Relaxed structures: Hf2VPd2Ni2As4

In Hf2VPd2Ni2As4, one Pd atom in 6 (10-fold site) was replaced by Zn or In. All runs used one cell of 33 atoms, in which the atoms and the lattice relaxed.

Hf2VPd2Ni2As4 (Pm), spin-polarized, relaxed in r2SCAN:
{"group": "Pm", "cell": {"a": 6.343, "b": 3.842, "c": 7.344, "beta": 90.75}, "sites": [["As", "1a", 0.2145, 0, 0.3389], ["As", "1a", 0.7031, 0, 0.5977], ["As", "1b", 0.2288, 0.5, 0.784], ["As", "1b", 0.7037, 0.5, 0.0489], ["Hf", "1a", 0.9987, 0, 0.0001], ["Hf", "1b", 0.9219, 0.5, 0.3881], ["Ni", "1a", 0.0873, 0, 0.6405], ["Ni", "1b", 0.8425, 0.5, 0.7507], ["Pd", "1a", 0.6084, 0, 0.2697], ["Pd", "1b", 0.3061, 0.5, 0.1271], ["V", "1a", 0.4829, 0, 0.8712]]}

Hf2VPd2Ni2As4 (Pm), spin-polarized, relaxed in PBEsol:
{"group": "Pm", "cell": {"a": 6.249, "b": 3.8, "c": 7.306, "beta": 90.58}, "sites": [["As", "1a", 0.3057, 0, 0.4028], ["As", "1a", 0.7836, 0, 0.6604], ["As", "1b", 0.2984, 0.5, 0.9521], ["As", "1b", 0.7663, 0.5, 0.2156], ["Hf", "1a", 0.0003, 0, 0.0003], ["Hf", "1b", 0.0794, 0.5, 0.6131], ["Ni", "1a", 0.9112, 0, 0.3601], ["Ni", "1b", 0.1608, 0.5, 0.25], ["Pd", "1a", 0.3922, 0, 0.7332], ["Pd", "1b", 0.6925, 0.5, 0.8711], ["V", "1a", 0.512, 0, 0.1243]]}

Zn substituting for Pd (10-fold site) in Hf2VPd2Ni2As4 (Pm), 1 in 6, spin-polarized, relaxed in r2SCAN:
33
Lattice="6.384 -3.8431 -0.0144 -0.0962 3.8457 7.3206 -6.3876 -7.6921 0.0133" pbc="T T T"
As -1.868 -9.582 0.387
As -1.865 -5.799 0.39
As 4.499 -5.765 0.362
Pd 1.969 -5.761 0.925
Pd 2.005 -1.887 0.945
Pd -4.385 -5.815 0.96
Zn -2.705 -7.682 1.988
Pd -2.536 -3.88 1.965
Pd 3.867 -3.814 1.955
As 1.316 -7.693 2.455
As 1.339 -3.836 2.467
As 1.247 -0.008 2.491
Hf -0.525 -9.608 2.844
Hf -0.495 -5.739 2.843
Hf -0.553 -1.952 2.846
As -1.927 -7.679 4.371
As -1.95 -3.85 4.366
As -1.958 -0.004 4.378
Ni 0.473 -7.686 4.663
Ni 0.497 -3.845 4.681
Ni 0.464 -0.002 4.706
Ni -1.057 -5.758 5.509
Ni -1.072 -1.93 5.512
Ni 5.312 -1.919 5.488
As 1.39 -5.776 5.746
As 1.387 -1.921 5.739
As 1.372 1.929 5.75
V -3.391 -3.854 6.344
V 2.968 0.005 6.347
V 2.987 -3.843 6.36
Hf -0.079 -3.844 7.308
Hf -0.102 0.011 7.318
Hf 6.277 -0.006 7.288

Zn substituting for Pd (10-fold site) in Hf2VPd2Ni2As4 (Pm), 1 in 6, spin-polarized, relaxed in PBEsol:
33
Lattice="6.259 -3.8103 -0.0152 -0.0952 3.813 7.2992 -6.26 -7.6221 0.0117" pbc="T T T"
Hf 0 -7.622 0.005
As -1.858 -5.734 0.349
As 4.384 -5.717 0.341
As -1.861 -9.509 0.351
Pd 1.919 -5.716 0.94
Pd -4.312 -5.751 0.967
Pd 1.959 -1.871 0.97
Pd -2.478 -3.838 1.934
Pd 3.786 -3.792 1.925
Zn -2.589 -7.613 1.954
As 1.326 -7.625 2.468
As 1.327 -3.812 2.475
As 1.254 0.006 2.491
Hf -0.534 -9.507 2.812
Hf -0.514 -5.71 2.815
Hf -0.537 -1.925 2.82
As -1.953 -3.813 4.343
As 4.292 -3.814 4.342
As -1.921 -7.608 4.39
Ni 0.498 -7.622 4.652
Ni 0.502 -3.805 4.668
Ni 0.474 -0.002 4.682
Ni -1.054 -5.697 5.482
Ni -1.07 -1.908 5.476
Ni 5.182 -1.916 5.464
As 1.39 -5.714 5.727
As 1.384 -1.901 5.724
As 1.376 1.904 5.741
V -3.301 -3.814 6.348
V 2.955 -3.803 6.372
V 2.945 -0.001 6.38
Hf -0.094 0.014 7.297
Hf 6.152 -0.008 7.266

In substituting for Pd (10-fold site) in Hf2VPd2Ni2As4 (Pm), 1 in 6, spin-polarized, relaxed in r2SCAN:
33
Lattice="6.4349 -3.8449 -0.0134 -0.0932 3.8514 7.3823 -6.45 -7.7142 0.0158" pbc="T T T"
Hf -0.001 -3.854 0.001
As -1.881 -9.608 0.337
As -1.877 -5.778 0.308
As 4.525 -5.798 0.376
Pd -4.453 -5.827 0.94
Pd 1.985 -5.786 0.943
Pd 2.002 -1.888 0.937
Pd -2.562 -3.962 1.99
Pd 3.897 -3.792 1.956
In -2.795 -7.661 2.159
As 1.329 -7.72 2.469
As 1.353 -3.833 2.481
As 1.079 -0.007 2.48
Hf -0.578 -9.574 2.87
Hf -0.465 -5.736 2.857
Hf -0.607 -2.009 2.852
As -1.95 -3.874 4.398
As 4.457 -3.85 4.376
As -1.841 -7.69 4.647
Ni 0.532 -7.718 4.696
Ni 0.523 -3.832 4.711
Ni 0.445 -0.012 4.736
Ni -0.989 -5.72 5.541
Ni -1.076 -1.932 5.512
Ni 5.391 -1.977 5.561
As 1.408 -5.778 5.797
As 1.384 -1.916 5.795
As 1.391 1.911 5.797
V -3.412 -3.871 6.381
V 3.022 -3.834 6.391
V 2.958 -0.012 6.466
Hf 6.302 -0.01 7.313
Hf -0.085 -3.833 7.363

In substituting for Pd (10-fold site) in Hf2VPd2Ni2As4 (Pm), 1 in 6, spin-polarized, relaxed in PBEsol:
33
Lattice="6.3073 -3.8172 -0.0065 -0.0891 3.8142 7.3482 -6.3181 -7.6522 0.0204" pbc="T T T"
Hf 0.013 -3.829 0.006
As -1.876 -9.542 0.32
As -1.886 -5.716 0.262
As 4.411 -5.767 0.37
Pd -4.392 -5.767 0.949
Pd 1.934 -5.749 0.968
Pd 1.958 -1.875 0.963
Pd 3.823 -3.784 1.926
Pd -2.504 -3.922 1.953
In -2.689 -7.573 2.141
As 1.336 -7.66 2.486
As 1.357 -3.815 2.491
As 1.068 0 2.456
Hf -0.473 -5.705 2.842
Hf -0.583 -2 2.827
Hf -0.579 -9.489 2.858
As -1.956 -3.848 4.376
As 4.326 -3.83 4.359
Ni 0.555 -7.663 4.695
As -1.834 -7.648 4.679
Ni 0.54 -3.803 4.7
Ni 0.473 -0.021 4.698
Ni -0.979 -5.669 5.515
Ni 5.271 -1.996 5.539
Ni -1.063 -1.918 5.466
As 1.419 -5.727 5.774
As 1.386 -1.901 5.771
As 1.402 1.874 5.778
V -3.329 -3.848 6.384
V 2.981 -3.794 6.403
V 2.947 -0.035 6.506
Hf 6.171 -0.022 7.277
Hf -0.1 -3.805 7.352
